Relaxed structures: LaZnPO

Films of LaZnPO with (100) faces were cut to different thicknesses. Each has the bulk's composition, and bare surfaces. The in-plane lattice was held at the bulk's, and all atoms relaxed.

LaZnPO (P4/nmm), relaxed in HSE06:
{"group": "P4/nmm", "origin": 2, "cell": {"a": 4.033, "c": 8.954}, "sites": [["La", "2c", 0.25, 0.25, 0.6372], ["O", "2b", 0.25, 0.75, 0.5], ["P", "2c", 0.25, 0.25, 0.1628], ["Zn", "2a", 0.25, 0.75, 0]]}

LaZnPO (P4/nmm), relaxed in r2SCAN+rVV10:
{"group": "P4/nmm", "origin": 2, "cell": {"a": 4.015, "c": 8.87}, "sites": [["La", "2c", 0.25, 0.25, 0.6403], ["O", "2b", 0.25, 0.75, 0.5], ["P", "2c", 0.25, 0.25, 0.1624], ["Zn", "2a", 0.25, 0.75, 0]]}

The (100) surface of LaZnPO (P4/nmm), 6.0 Å film, relaxed in HSE06:
12
Lattice="4.033 0 0 0 8.9538 0 0 0 16.9896" pbc="T T F"
P 0 1.278 6.382
O 2.017 4.669 6.52
La 0 5.662 6.619
Zn 2.017 0.185 6.652
Zn 0 0.044 8.495
La 2.017 3.182 8.495
O 0 4.381 8.495
P 2.017 7.364 8.495
Zn 2.017 0.185 10.337
La 0 5.662 10.371
O 2.017 4.669 10.47
P 0 1.278 10.608

The (100) surface of LaZnPO (P4/nmm), 6.0 Å film, relaxed in PBEsol:
12
Lattice="3.9896 0 0 0 8.7736 0 0 0 16.9896" pbc="T T F"
P 0 1.25 6.381
O 1.995 4.568 6.526
La 0 5.591 6.623
Zn 1.995 0.155 6.702
Zn 0 0.057 8.495
La 1.995 3.103 8.495
O 0 4.307 8.495
P 1.995 7.188 8.495
Zn 1.995 0.155 10.288
La 0 5.591 10.366
O 1.995 4.568 10.464
P 0 1.25 10.608

The (100) surface of LaZnPO (P4/nmm), 6.0 Å film, relaxed in r2SCAN:
12
Lattice="4.0283 0 0 0 8.9403 0 0 0 16.9896" pbc="T T F"
P 0 1.252 6.382
O 2.014 4.663 6.51
La 0 5.677 6.606
Zn 2.014 0.177 6.692
Zn 0 0.048 8.495
La 2.014 3.174 8.495
O 0 4.386 8.495
P 2.014 7.356 8.495
Zn 2.014 0.177 10.298
La 0 5.677 10.383
O 2.014 4.663 10.479
P 0 1.252 10.607

The (100) surface of LaZnPO (P4/nmm), 6.0 Å film, relaxed in r2SCAN+rVV10:
12
Lattice="4.0151 0 0 0 8.8695 0 0 0 16.9896" pbc="T T F"
P 0 1.252 6.382
O 2.008 4.618 6.508
La 0 5.637 6.603
Zn 2.008 0.171 6.694
Zn 0 0.049 8.495
La 2.008 3.14 8.495
O 0 4.355 8.495
P 2.008 7.293 8.495
Zn 2.008 0.171 10.295
La 0 5.637 10.386
O 2.008 4.618 10.481
P 0 1.252 10.607

The (100) surface of LaZnPO (P4/nmm), 8.0 Å film, relaxed in HSE06:
16
Lattice="4.033 0 0 0 8.9538 0 0 0 18.9843" pbc="T T F"
P 0 1.418 6.502
O 2.017 4.851 6.476
Zn 2.017 0.282 6.672
La 0 5.867 6.693
La 2.017 3.321 8.3
Zn 0 0.056 8.528
O 0 4.534 8.486
P 2.017 7.487 8.452
P 0 1.467 10.532
O 2.017 4.42 10.498
Zn 2.017 8.898 10.457
La 0 5.632 10.684
La 2.017 3.087 12.291
Zn 0 8.672 12.312
O 0 4.103 12.508
P 2.017 7.536 12.483

The (100) surface of LaZnPO (P4/nmm), 8.0 Å film, relaxed in PBEsol:
16
Lattice="3.9896 0 0 0 8.7736 0 0 0 18.9843" pbc="T T F"
P 0 1.318 6.508
O 1.995 4.742 6.484
Zn 1.995 0.191 6.742
La 0 5.778 6.697
La 1.995 3.219 8.321
O 0 4.441 8.488
P 1.995 7.269 8.526
Zn 0 0.022 8.556
Zn 1.995 8.752 10.428
P 0 1.505 10.458
O 1.995 4.333 10.496
La 0 5.555 10.663
Zn 0 8.583 12.243
La 1.995 2.995 12.288
O 0 4.032 12.5
P 1.995 7.456 12.477

The (100) surface of LaZnPO (P4/nmm), 8.0 Å film, relaxed in r2SCAN:
16
Lattice="4.0283 0 0 0 8.9403 0 0 0 18.9843" pbc="T T F"
P 0 1.352 6.494
O 2.014 4.845 6.462
Zn 2.014 0.241 6.72
La 0 5.88 6.678
La 2.014 3.304 8.298
Zn 0 0.041 8.54
O 0 4.528 8.478
P 2.014 7.461 8.493
Zn 2.014 8.9 10.445
P 0 1.479 10.491
O 2.014 4.412 10.506
La 0 5.636 10.687
La 2.014 3.06 12.306
Zn 0 8.699 12.265
O 0 4.095 12.522
P 2.014 7.588 12.49

The (100) surface of LaZnPO (P4/nmm), 8.0 Å film, relaxed in r2SCAN+rVV10:
16
Lattice="4.0151 0 0 0 8.8695 0 0 0 18.9843" pbc="T T F"
P 0 1.324 6.488
O 2.008 4.79 6.46
Zn 2.008 0.212 6.729
La 0 5.827 6.671
La 2.008 3.261 8.312
Zn 0 0.029 8.544
O 0 4.489 8.479
P 2.008 7.378 8.513
Zn 2.008 8.84 10.441
P 0 1.491 10.471
O 2.008 4.381 10.505
La 0 5.609 10.672
La 2.008 3.042 12.314
Zn 0 8.657 12.255
O 0 4.079 12.524
P 2.008 7.546 12.496

The (100) surface of LaZnPO (P4/nmm), 10.0 Å film, relaxed in HSE06:
20
Lattice="4.033 0 0 0 8.9538 0 0 0 20.9791" pbc="T T F"
P 0 1.262 6.433
O 2.017 4.772 6.451
La 0 5.764 6.631
Zn 2.017 0.158 6.674
La 2.017 3.219 8.351
O 0 4.423 8.424
Zn 0 0.003 8.523
P 2.017 7.398 8.523
P 0 1.447 10.49
O 2.017 4.357 10.49
La 0 5.62 10.49
Zn 2.017 8.95 10.49
Zn 0 0.003 12.456
P 2.017 7.398 12.456
La 2.017 3.219 12.628
O 0 4.423 12.555
Zn 2.017 0.158 14.305
La 0 5.764 14.348
P 0 1.262 14.547
O 2.017 4.772 14.528

The (100) surface of LaZnPO (P4/nmm), 10.0 Å film, relaxed in PBEsol:
20
Lattice="3.9896 0 0 0 8.7736 0 0 0 20.9791" pbc="T T F"
P 0 1.204 6.461
O 1.995 4.694 6.467
La 0 5.712 6.652
Zn 1.995 0.105 6.756
La 1.995 3.137 8.355
O 0 4.344 8.427
Zn 0 0.003 8.57
P 1.995 7.22 8.581
Zn 1.995 0.019 10.49
P 0 1.468 10.49
O 1.995 4.249 10.49
La 0 5.531 10.49
Zn 0 0.003 12.409
P 1.995 7.22 12.398
La 1.995 3.137 12.624
O 0 4.344 12.552
Zn 1.995 0.105 14.223
La 0 5.712 14.327
P 0 1.204 14.518
O 1.995 4.694 14.512

The (100) surface of LaZnPO (P4/nmm), 10.0 Å film, relaxed in r2SCAN:
20
Lattice="4.0283 0 0 0 8.9403 0 0 0 20.9791" pbc="T T F"
P 0 1.22 6.44
O 2.014 4.78 6.433
La 0 5.791 6.614
Zn 2.014 0.138 6.726
La 2.014 3.209 8.338
O 0 4.424 8.411
Zn 0 0.002 8.543
P 2.014 7.392 8.546
Zn 2.014 0.002 10.49
P 0 1.443 10.49
O 2.014 4.342 10.49
La 0 5.623 10.49
Zn 0 0.002 12.436
P 2.014 7.392 12.433
La 2.014 3.209 12.641
O 0 4.424 12.568
Zn 2.014 0.138 14.253
La 0 5.791 14.365
P 0 1.22 14.539
O 2.014 4.78 14.546

The (100) surface of LaZnPO (P4/nmm), 10.0 Å film, relaxed in r2SCAN+rVV10:
20
Lattice="4.0151 0 0 0 8.8695 0 0 0 20.9791" pbc="T T F"
P 0 1.213 6.443
O 2.008 4.737 6.434
La 0 5.752 6.614
Zn 2.008 0.127 6.737
La 2.008 3.176 8.345
O 0 4.392 8.413
Zn 0 0.003 8.552
P 2.008 7.325 8.559
Zn 2.008 0.009 10.49
P 0 1.451 10.49
O 2.008 4.304 10.49
La 0 5.587 10.49
Zn 0 0.003 12.427
P 2.008 7.325 12.421
La 2.008 3.176 12.634
O 0 4.392 12.566
Zn 2.008 0.127 14.242
La 0 5.752 14.365
P 0 1.213 14.536
O 2.008 4.737 14.545

The (100) surface of LaZnPO (P4/nmm), 12.0 Å film, relaxed in HSE06:
24
Lattice="4.033 0 0 0 8.9538 0 0 0 22.9739" pbc="T T F"
O 2.017 4.935 6.421
P 0 1.418 6.471
La 0 5.94 6.63
Zn 2.017 0.298 6.686
La 2.017 3.384 8.273
O 0 4.573 8.401
Zn 0 0.126 8.541
P 2.017 7.53 8.49
O 2.017 4.47 10.431
Zn 2.017 0.049 10.496
La 0 5.723 10.54
P 0 1.503 10.552
La 2.017 3.231 12.434
P 2.017 7.45 12.422
O 0 4.484 12.543
Zn 0 8.905 12.478
Zn 2.017 8.828 14.432
P 0 1.423 14.484
O 2.017 4.381 14.573
La 0 5.57 14.701
La 2.017 3.014 16.344
Zn 0 8.655 16.288
P 2.017 7.536 16.502
O 0 4.019 16.553

The (100) surface of LaZnPO (P4/nmm), 12.0 Å film, relaxed in PBEsol:
24
Lattice="3.9896 0 0 0 8.7736 0 0 0 22.9739" pbc="T T F"
O 1.995 4.82 6.447
P 0 1.329 6.508
La 0 5.847 6.655
Zn 1.995 0.216 6.775
La 1.995 3.273 8.302
O 0 4.466 8.417
Zn 0 0.092 8.594
P 1.995 7.318 8.561
O 1.995 4.363 10.434
Zn 1.995 0.044 10.511
P 0 1.495 10.548
La 0 5.631 10.536
La 1.995 3.143 12.438
P 1.995 7.279 12.426
O 0 4.411 12.539
Zn 0 8.73 12.463
P 0 1.456 14.412
Zn 1.995 8.681 14.379
O 1.995 4.307 14.557
La 0 5.501 14.672
Zn 0 8.558 16.199
La 1.995 2.926 16.319
O 0 3.954 16.527
P 1.995 7.445 16.465

The (100) surface of LaZnPO (P4/nmm), 12.0 Å film, relaxed in r2SCAN:
24
Lattice="4.0283 0 0 0 8.9403 0 0 0 22.9739" pbc="T T F"
O 2.014 4.931 6.402
P 0 1.359 6.477
La 0 5.955 6.612
Zn 2.014 0.264 6.742
La 2.014 3.365 8.262
O 0 4.564 8.386
P 2.014 7.509 8.522
Zn 0 0.112 8.563
O 2.014 4.455 10.426
Zn 2.014 0.045 10.503
P 0 1.49 10.544
La 0 5.725 10.535
La 2.014 3.215 12.439
P 2.014 7.451 12.429
O 0 4.485 12.548
Zn 0 8.895 12.471
Zn 2.014 8.829 14.411
P 0 1.431 14.452
O 2.014 4.377 14.588
La 0 5.575 14.712
Zn 0 8.676 16.232
La 2.014 2.985 16.362
P 2.014 7.581 16.497
O 0 4.009 16.572

The (100) surface of LaZnPO (P4/nmm), 12.0 Å film, relaxed in r2SCAN+rVV10:
24
Lattice="4.0151 0 0 0 8.8695 0 0 0 22.9739" pbc="T T F"
O 2.008 4.868 6.408
P 0 1.332 6.477
La 0 5.894 6.613
Zn 2.008 0.236 6.752
La 2.008 3.312 8.282
O 0 4.514 8.395
P 2.008 7.426 8.54
Zn 0 0.096 8.57
O 2.008 4.413 10.428
Zn 2.008 0.042 10.506
P 0 1.487 10.538
La 0 5.684 10.531
La 2.008 3.185 12.443
P 2.008 7.383 12.436
O 0 4.457 12.545
Zn 0 8.828 12.467
P 0 1.444 14.434
Zn 2.008 8.774 14.404
O 2.008 4.355 14.579
La 0 5.558 14.692
Zn 0 8.634 16.222
La 2.008 2.976 16.361
P 2.008 7.537 16.496
O 0 4.002 16.566
